Relaxed structures: Pb2CdI6

In Pb2CdI6, every Cd atom was replaced by Ca, Zn or Hg. Each began in the structure of Pb2CdI6, and the atoms and the lattice relaxed within its symmetry.

Pb2ZnI6 (P3m1), held on the lattice of Pb2CdI6, relaxed in rev-vdW-DF2 (Quantum ESPRESSO):
{"group": "P3m1", "cell": {"a": 4.452, "c": 21.179}, "sites": [["I", "1a", 0, 0, 0.0712], ["I", "1a", 0, 0, 0.7672], ["I", "1b", "1/3", "2/3", 0.4191], ["I", "1c", "2/3", "1/3", 0.2331], ["I", "1c", "2/3", "1/3", 0.5812], ["I", "1c", "2/3", "1/3", 0.9282], ["Pb", "1a", 0, 0, 0.3261], ["Pb", "1b", "1/3", "2/3", 0.6742], ["Zn", "1b", "1/3", "2/3", 0.9997]]}
